Relaxed structures: W4MoS10

In W4MoS10, one S atom in 30 (site 5 of 10) was replaced by P, As or I. All runs used one cell of 45 atoms, in which the atoms and the lattice relaxed.

W4MoS10 (R3m), relaxed in r2SCAN+D3(BJ):
{"group": "R3m", "cell": {"a": 3.17, "c": 92.774}, "sites": [["Mo", "3a", 0, 0, 0.4001], ["S", "3a", 0, 0, 0.0501], ["S", "3a", 0, 0, 0.0835], ["S", "3a", 0, 0, 0.2501], ["S", "3a", 0, 0, 0.2837], ["S", "3a", 0, 0, 0.4499], ["S", "3a", 0, 0, 0.4835], ["S", "3a", 0, 0, 0.6502], ["S", "3a", 0, 0, 0.6838], ["S", "3a", 0, 0, 0.85], ["S", "3a", 0, 0, 0.8836], ["W", "3a", 0, 0, 0.0003], ["W", "3a", 0, 0, 0.2001], ["W", "3a", 0, 0, 0.6002], ["W", "3a", 0, 0, 0.8]]}

W4MoS10 (R3m), relaxed in rVV10:
{"group": "R3m", "cell": {"a": 3.216, "c": 93.159}, "sites": [["Mo", "3a", 0, 0, 0.4001], ["S", "3a", 0, 0, 0.0499], ["S", "3a", 0, 0, 0.0837], ["S", "3a", 0, 0, 0.2499], ["S", "3a", 0, 0, 0.2838], ["S", "3a", 0, 0, 0.4497], ["S", "3a", 0, 0, 0.4837], ["S", "3a", 0, 0, 0.6499], ["S", "3a", 0, 0, 0.6839], ["S", "3a", 0, 0, 0.8498], ["S", "3a", 0, 0, 0.8838], ["W", "3a", 0, 0, 0.0003], ["W", "3a", 0, 0, 0.2001], ["W", "3a", 0, 0, 0.6002], ["W", "3a", 0, 0, 0.8]]}

W4MoS10 (R3m), relaxed in r2SCAN+D3(BJ)-ATM:
{"group": "R3m", "cell": {"a": 3.173, "c": 93.836}, "sites": [["Mo", "3a", 0, 0, 0.4001], ["S", "3a", 0, 0, 0.0502], ["S", "3a", 0, 0, 0.0833], ["S", "3a", 0, 0, 0.2502], ["S", "3a", 0, 0, 0.2835], ["S", "3a", 0, 0, 0.4501], ["S", "3a", 0, 0, 0.4833], ["S", "3a", 0, 0, 0.6503], ["S", "3a", 0, 0, 0.6836], ["S", "3a", 0, 0, 0.8502], ["S", "3a", 0, 0, 0.8834], ["W", "3a", 0, 0, 0.0003], ["W", "3a", 0, 0, 0.2001], ["W", "3a", 0, 0, 0.6002], ["W", "3a", 0, 0, 0.8]]}

P substituting for S (site 5 of 10) in W4MoS10 (R3m), 1 in 30, relaxed in r2SCAN+D3(BJ):
45
Lattice="-4.7636 2.7503 0 4.7636 2.7503 0.0001 -1.5883 -0.917 -30.5818" pbc="T T T"
S -1.588 0.917 -29.107
S 1.588 0.917 -29.107
S 0 3.667 -29.107
S 0 0 -26.046
S -1.588 2.75 -26.046
S 1.588 2.75 -26.046
W -1.588 0.917 -24.489
W 1.588 0.917 -24.489
W 0 3.667 -24.489
S 0 0 -22.933
S -1.588 2.75 -22.933
S 1.588 2.75 -22.932
S -3.176 1.833 -19.874
S 0 1.833 -19.874
S 3.175 1.833 -19.874
W 0 0 -18.317
W -1.588 2.75 -18.317
W 1.587 2.75 -18.317
S -3.176 1.833 -16.761
S 0 1.833 -16.761
S 3.175 1.833 -16.761
S -1.588 0.917 -13.698
S -3.175 3.666 -13.698
S -0.001 3.666 -13.698
W -3.176 1.834 -12.139
W -0.001 1.834 -12.139
W -1.588 4.583 -12.139
S -1.588 0.921 -10.586
S -3.172 3.664 -10.586
S -0.004 3.664 -10.586
P -1.588 2.75 -7.764
S 0 0 -7.735
S 1.588 2.75 -7.735
Mo -1.588 0.919 -6.197
Mo -3.173 3.666 -6.197
Mo -0.002 3.666 -6.197
S -1.588 2.75 -4.654
S 0 0 -4.646
S 1.588 2.75 -4.646
S -3.176 1.834 -1.637
S 0 1.834 -1.637
S 3.176 1.834 -1.637
W 0 0 -0.081
W -1.588 2.75 -0.081
W 1.588 2.75 -0.081

P substituting for S (site 5 of 10) in W4MoS10 (R3m), 1 in 30, relaxed in rVV10:
45
Lattice="-4.834 2.7909 0 4.834 2.7909 0.0001 -1.6118 -0.9306 -30.7758" pbc="T T T"
S -1.611 0.93 -29.267
S 1.611 0.93 -29.267
S 0 3.721 -29.267
S 0 0 -26.224
S -1.611 2.791 -26.224
S 1.611 2.791 -26.224
W -1.611 0.93 -24.642
W 1.611 0.93 -24.642
W 0 3.721 -24.642
S 0 0 -23.062
S -1.612 2.791 -23.062
S 1.611 2.791 -23.062
S -3.223 1.86 -20.023
S -0.001 1.86 -20.023
S 3.222 1.86 -20.023
W -0.001 0 -18.442
W -1.612 2.791 -18.442
W 1.611 2.791 -18.442
S -3.223 1.86 -16.862
S -0.001 1.86 -16.862
S 3.222 1.86 -16.862
S -1.612 0.931 -13.824
S -3.223 3.72 -13.824
S -0.001 3.72 -13.824
W -3.223 1.861 -12.241
W -0.001 1.861 -12.241
W -1.612 4.65 -12.241
S -1.612 0.934 -10.664
S -3.22 3.719 -10.664
S -0.004 3.719 -10.664
S 0 0 -7.776
P -1.611 2.791 -7.807
S 1.611 2.791 -7.776
Mo -1.611 0.935 -6.214
Mo -3.219 3.719 -6.214
Mo -0.004 3.719 -6.214
S 0 0 -4.643
S -1.611 2.791 -4.649
S 1.611 2.791 -4.643
S -3.222 1.861 -1.651
S 0.001 1.861 -1.651
S 3.223 1.861 -1.651
W 0.001 0 -0.071
W -1.611 2.791 -0.071
W 1.612 2.791 -0.071

P substituting for S (site 5 of 10) in W4MoS10 (R3m), 1 in 30, relaxed in r2SCAN+D3(BJ)-ATM:
45
Lattice="-4.7694 2.7536 0 4.7694 2.7536 0 -1.5901 -0.918 -30.9139" pbc="T T T"
S -1.59 0.918 -29.441
S 1.59 0.918 -29.44
S 0 3.671 -29.44
S 0 0 -26.314
S -1.59 2.754 -26.314
S 1.59 2.754 -26.314
W -1.59 0.918 -24.756
W 1.59 0.918 -24.756
W 0 3.671 -24.756
S 0 0 -23.2
S -1.59 2.754 -23.2
S 1.59 2.754 -23.2
S -3.18 1.836 -20.071
S 0 1.836 -20.071
S 3.179 1.836 -20.071
W 0 0 -18.514
W -1.59 2.753 -18.514
W 1.59 2.753 -18.514
S -3.18 1.836 -16.957
S 0 1.836 -16.957
S 3.179 1.836 -16.957
S -1.59 0.918 -13.824
S -3.179 3.671 -13.824
S -0.001 3.671 -13.824
W -3.179 1.836 -12.265
W -0.001 1.836 -12.265
W -1.59 4.589 -12.265
S -1.59 0.922 -10.712
S -3.176 3.669 -10.712
S -0.004 3.669 -10.712
S 0 0 -7.809
P -1.59 2.754 -7.835
S 1.59 2.754 -7.809
Mo -1.59 0.92 -6.271
Mo -3.177 3.67 -6.271
Mo -0.002 3.67 -6.271
S 0 0 -4.719
S -1.59 2.754 -4.727
S 1.59 2.754 -4.719
S -3.179 1.836 -1.639
S 0 1.836 -1.639
S 3.18 1.836 -1.639
W 0 0 -0.082
W -1.59 2.754 -0.082
W 1.59 2.754 -0.082

P substituting for S (site 5 of 10) in W4MoS10 (R3m), 1 in 30, relaxed in HSE06+D3(BJ):
45
Lattice="-4.691 2.7084 -0.0005 4.691 2.7084 0.0009 -1.5683 -0.9055 -29.2988" pbc="T T T"
S -1.569 0.9 -27.834
S 1.559 0.9 -27.833
S -0.005 3.608 -27.833
S -0.004 -0.002 -25.023
S -1.567 2.706 -25.023
S 1.56 2.706 -25.023
W -1.567 0.901 -23.466
W 1.56 0.901 -23.465
W -0.004 3.609 -23.465
S -0.004 -0.002 -21.909
S -1.568 2.706 -21.909
S 1.56 2.706 -21.909
S -3.13 1.804 -19.1
S -0.003 1.804 -19.1
S 3.125 1.804 -19.099
W -0.003 -0.002 -17.543
W -1.566 2.707 -17.543
W 1.561 2.707 -17.542
S -3.13 1.804 -15.987
S -0.003 1.804 -15.986
S 3.124 1.804 -15.986
S -1.565 0.903 -13.183
S -3.128 3.61 -13.183
S -0.003 3.61 -13.183
W -3.128 1.805 -11.625
W -0.003 1.805 -11.624
W -1.565 4.512 -11.624
S -1.566 0.909 -10.072
S -3.123 3.606 -10.072
S -0.008 3.606 -10.072
S -0.001 0 -7.46
P -1.564 2.708 -7.507
S 1.563 2.708 -7.46
Mo -1.565 0.905 -5.924
Mo -3.126 3.609 -5.924
Mo -0.003 3.609 -5.924
S -0.001 0 -4.387
S -1.565 2.708 -4.397
S 1.563 2.707 -4.387
S -3.127 1.806 -1.647
S 0 1.806 -1.646
S 3.128 1.805 -1.646
W 0 0 -0.091
W -1.564 2.708 -0.091
W 1.564 2.708 -0.09

As substituting for S (site 5 of 10) in W4MoS10 (R3m), 1 in 30, relaxed in r2SCAN+D3(BJ):
45
Lattice="-4.7667 2.7521 -0.0001 4.7667 2.7521 0.0001 -1.5894 -0.9177 -30.6478" pbc="T T T"
S -1.589 0.917 -29.166
S 1.589 0.917 -29.166
S -0.001 3.669 -29.166
S 0 0 -26.105
S -1.589 2.752 -26.105
S 1.589 2.752 -26.105
W -1.589 0.917 -24.548
W 1.589 0.917 -24.548
W 0 3.669 -24.548
S 0 0 -22.992
S -1.589 2.752 -22.992
S 1.589 2.752 -22.992
S -3.178 1.835 -19.93
S 0 1.835 -19.93
S 3.177 1.835 -19.93
W 0 0 -18.373
W -1.589 2.752 -18.373
W 1.589 2.752 -18.373
S -3.178 1.834 -16.817
S 0 1.834 -16.817
S 3.177 1.834 -16.817
S -1.589 0.917 -13.751
S 1.588 0.917 -13.751
S 0 3.669 -13.751
W -3.176 1.836 -12.193
W -0.002 1.836 -12.193
W -1.589 4.584 -12.193
S -1.589 0.917 -10.641
S 1.589 0.917 -10.641
S 0 3.669 -10.641
As -1.589 2.752 -7.866
S 0 0 -7.69
S 1.589 2.752 -7.69
Mo -1.589 0.905 -6.144
Mo 1.578 0.924 -6.144
Mo 0.011 3.676 -6.144
S 0 0 -4.595
S -1.589 2.752 -4.635
S 1.589 2.752 -4.595
S -3.177 1.835 -1.629
S 0 1.835 -1.629
S 3.178 1.834 -1.629
W 0 0 -0.074
W -1.589 2.752 -0.074
W 1.589 2.752 -0.074

As substituting for S (site 5 of 10) in W4MoS10 (R3m), 1 in 30, relaxed in rVV10:
45
Lattice="-4.8371 2.7927 0 4.8371 2.7927 0.0001 -1.6128 -0.9312 -30.8655" pbc="T T T"
S -1.612 0.931 -29.342
S 1.612 0.931 -29.341
S 0 3.723 -29.341
S 0 0 -26.298
S -1.613 2.793 -26.298
S 1.612 2.793 -26.298
W -1.613 0.931 -24.717
W 1.612 0.931 -24.717
W 0 3.724 -24.717
S 0 0 -23.138
S -1.613 2.793 -23.138
S 1.612 2.793 -23.138
S -3.225 1.862 -20.095
S 0 1.862 -20.095
S 3.224 1.862 -20.095
W 0 0 -18.514
W -1.613 2.792 -18.514
W 1.612 2.792 -18.514
S -3.225 1.862 -16.934
S 0 1.862 -16.934
S 3.224 1.862 -16.934
S -1.613 0.93 -13.892
S 1.612 0.931 -13.892
S 0 3.724 -13.892
W -3.223 1.863 -12.31
W -0.003 1.863 -12.31
W -1.613 4.652 -12.31
S -1.613 0.93 -10.733
S 1.611 0.931 -10.733
S 0 3.724 -10.733
As -1.612 2.793 -7.931
S 0 0 -7.738
S 1.612 2.793 -7.738
Mo -1.612 0.918 -6.17
Mo 1.601 0.937 -6.17
Mo 0.011 3.73 -6.17
S 0 0 -4.598
S -1.613 2.793 -4.641
S 1.612 2.793 -4.598
S -3.224 1.862 -1.634
S 0 1.862 -1.634
S 3.225 1.861 -1.634
W 0 0 -0.056
W -1.612 2.793 -0.055
W 1.613 2.793 -0.056

As substituting for S (site 5 of 10) in W4MoS10 (R3m), 1 in 30, relaxed in r2SCAN+D3(BJ)-ATM:
45
Lattice="-4.7724 2.7553 0 4.7724 2.7553 0 -1.5909 -0.9185 -30.9757" pbc="T T T"
S -1.591 0.918 -29.499
S 1.591 0.919 -29.499
S 0 3.674 -29.499
S 0 0 -26.368
S -1.591 2.755 -26.368
S 1.591 2.755 -26.368
W -1.591 0.918 -24.812
W 1.591 0.918 -24.812
W 0 3.674 -24.812
S 0 0 -23.256
S -1.591 2.755 -23.256
S 1.591 2.755 -23.256
S -3.182 1.837 -20.123
S 0 1.837 -20.123
S 3.182 1.837 -20.123
W 0 0 -18.566
W -1.591 2.755 -18.566
W 1.591 2.755 -18.566
S -3.182 1.837 -17.01
S 0 1.837 -17.01
S 3.182 1.837 -17.01
S -1.591 0.918 -13.878
S 1.59 0.918 -13.878
S 0 3.674 -13.878
W -3.18 1.838 -12.32
W -0.002 1.838 -12.32
W -1.591 4.59 -12.32
S -1.591 0.918 -10.768
S 1.591 0.918 -10.768
S 0 3.674 -10.768
As -1.591 2.755 -7.936
S 0 0 -7.758
S 1.591 2.755 -7.758
Mo -1.591 0.906 -6.213
Mo 1.58 0.925 -6.213
Mo 0.011 3.68 -6.213
S 0 0 -4.663
S -1.591 2.755 -4.703
S 1.591 2.755 -4.663
S -3.181 1.837 -1.634
S 0 1.837 -1.634
S 3.182 1.837 -1.634
W 0 0 -0.079
W -1.591 2.755 -0.079
W 1.591 2.755 -0.079

As substituting for S (site 5 of 10) in W4MoS10 (R3m), 1 in 30, relaxed in HSE06+D3(BJ):
45
Lattice="-4.695 2.7106 0.001 4.695 2.7106 -0.0021 -1.5551 -0.8978 -29.3286" pbc="T T T"
S -1.555 0.909 -27.867
S 1.575 0.91 -27.868
S 0.01 3.62 -27.868
S 0.008 0.004 -25.054
S -1.557 2.715 -25.054
S 1.573 2.715 -25.055
W -1.557 0.908 -23.497
W 1.573 0.908 -23.498
W 0.008 3.619 -23.498
S 0.009 0.005 -21.941
S -1.556 2.716 -21.941
S 1.574 2.716 -21.942
S -3.124 1.81 -19.132
S 0.006 1.81 -19.133
S 3.136 1.81 -19.134
W 0.006 0.004 -17.576
W -1.559 2.714 -17.576
W 1.571 2.714 -17.577
S -3.123 1.811 -16.019
S 0.007 1.811 -16.02
S 3.137 1.811 -16.021
S -1.561 0.906 -13.21
S 1.569 0.906 -13.211
S 0.003 3.616 -13.211
W -3.123 1.811 -11.652
W 0.001 1.811 -11.653
W -1.561 4.517 -11.653
S -1.561 0.908 -10.1
S -3.124 3.616 -10.1
S 0.003 3.616 -10.101
As -1.563 2.712 -7.585
S 0.001 0.001 -7.416
S 1.567 2.711 -7.417
Mo -1.563 0.888 -5.87
Mo 1.553 0.913 -5.871
Mo 0.016 3.624 -5.871
S -1.562 2.712 -4.378
S 0.002 0.001 -4.334
S 1.567 2.712 -4.335
S -3.13 1.807 -1.647
S -0.002 1.807 -1.648
S -1.566 4.516 -1.648
W 0 0 -0.094
W -1.565 2.711 -0.093
W 1.565 2.711 -0.095

I substituting for S (site 5 of 10) in W4MoS10 (R3m), 1 in 30, relaxed in r2SCAN+D3(BJ):
45
Lattice="-4.7632 2.7501 0.0001 4.7632 2.7501 -0.0001 -1.5871 -0.9163 -31.4008" pbc="T T T"
W -3.175 1.834 -31.313
W 0 1.834 -31.316
W 3.176 1.834 -31.316
S -1.587 0.916 -29.758
S 1.588 0.918 -29.758
S 0 3.666 -29.758
S 0 0 -26.683
S -1.588 2.75 -26.683
S 1.588 2.75 -26.683
W -1.587 0.917 -25.125
W 1.588 0.917 -25.125
W 0 3.667 -25.125
S 0 0 -23.568
S -1.587 2.75 -23.568
S 1.588 2.75 -23.568
S -3.175 1.834 -20.494
S 0.001 1.834 -20.494
S 3.176 1.834 -20.494
W 0 0 -18.936
W -1.587 2.75 -18.936
W 1.588 2.75 -18.936
S -3.175 1.834 -17.379
S 0 1.834 -17.379
S 3.176 1.834 -17.379
S -1.587 0.915 -14.304
S 1.587 0.918 -14.304
S 0.002 3.668 -14.304
W -3.173 1.835 -12.745
W -0.002 1.835 -12.745
W -1.587 4.581 -12.745
S -1.587 0.91 -11.186
S 1.582 0.921 -11.186
S 0.007 3.671 -11.186
I -1.588 2.75 -8.14
S 0 0 -7.663
S 1.588 2.75 -7.663
Mo -1.588 0.835 -6.077
Mo 1.517 0.958 -6.077
Mo 0.071 3.708 -6.077
S -1.588 2.75 -4.617
S 0 0 -4.492
S 1.588 2.75 -4.492
S -3.174 1.834 -1.472
S -0.002 1.834 -1.472
S -1.588 4.581 -1.472

I substituting for S (site 5 of 10) in W4MoS10 (R3m), 1 in 30, relaxed in rVV10:
45
Lattice="-4.8335 2.7906 0.0001 4.8335 2.7906 -0.0001 -1.6105 -0.9298 -31.5374" pbc="T T T"
W 0 1.86 -31.452
W 3.222 1.86 -31.452
W -3.222 1.86 -31.449
S -1.61 0.93 -29.87
S 1.611 0.931 -29.87
S -0.001 3.72 -29.87
S 0 0 -26.817
S -1.611 2.791 -26.817
S 1.611 2.791 -26.817
W -1.611 0.93 -25.235
W 1.611 0.93 -25.235
W 0 3.721 -25.235
S 0 0 -23.654
S -1.611 2.791 -23.654
S 1.611 2.791 -23.654
S -3.222 1.861 -20.599
S 0.001 1.861 -20.599
S 3.223 1.861 -20.599
W 0.001 0 -19.017
W -1.611 2.791 -19.017
W 1.612 2.791 -19.017
S -3.222 1.861 -17.436
S 0.001 1.861 -17.436
S 3.223 1.861 -17.436
S -1.61 0.928 -14.387
S 1.61 0.932 -14.387
S 0.003 3.722 -14.387
W -3.219 1.862 -12.804
W -0.002 1.862 -12.804
W -1.61 4.649 -12.804
S -1.61 0.922 -11.221
S 1.605 0.935 -11.221
S 0.008 3.725 -11.221
I -1.611 2.791 -8.206
S 0 0 -7.708
S 1.612 2.791 -7.708
Mo -1.611 0.845 -6.098
Mo 1.538 0.973 -6.098
Mo 0.074 3.763 -6.098
S -1.611 2.791 -4.623
S 0 0 -4.489
S 1.611 2.791 -4.489
S -3.221 1.861 -1.496
S -0.002 1.861 -1.496
S -1.612 4.649 -1.496

I substituting for S (site 5 of 10) in W4MoS10 (R3m), 1 in 30, relaxed in r2SCAN+D3(BJ)-ATM:
45
Lattice="-4.7688 2.7533 0.0001 4.7687 2.7532 -0.0001 -1.589 -0.9174 -31.7534" pbc="T T T"
W -3.179 1.836 -31.669
W 0 1.836 -31.671
W 3.179 1.836 -31.671
S -1.589 0.918 -30.113
S 1.59 0.919 -30.113
S 0 3.671 -30.113
S 0 0 -26.966
S -1.589 2.753 -26.966
S 1.59 2.753 -26.966
W -1.589 0.918 -25.408
W 1.59 0.918 -25.408
W 0 3.671 -25.408
S 0 0 -23.851
S -1.589 2.753 -23.851
S 1.59 2.753 -23.851
S -3.179 1.836 -20.702
S 0 1.836 -20.702
S 3.18 1.836 -20.702
W 0 0 -19.144
W -1.589 2.754 -19.144
W 1.59 2.754 -19.144
S -3.179 1.836 -17.586
S 0 1.836 -17.586
S 3.18 1.836 -17.587
S -1.589 0.916 -14.445
S 1.589 0.919 -14.445
S 0.002 3.672 -14.445
W -3.177 1.837 -12.886
W -0.001 1.837 -12.886
W -1.589 4.587 -12.886
S -1.589 0.912 -11.327
S 1.585 0.921 -11.327
S 0.006 3.674 -11.327
I -1.589 2.753 -8.219
S 0 0 -7.732
S 1.59 2.753 -7.732
Mo -1.589 0.836 -6.148
Mo 1.519 0.959 -6.148
Mo 0.071 3.712 -6.148
S -1.589 2.753 -4.689
S 0 0 -4.562
S 1.59 2.753 -4.562
S -3.178 1.836 -1.475
S -0.002 1.836 -1.475
S -1.59 4.587 -1.475
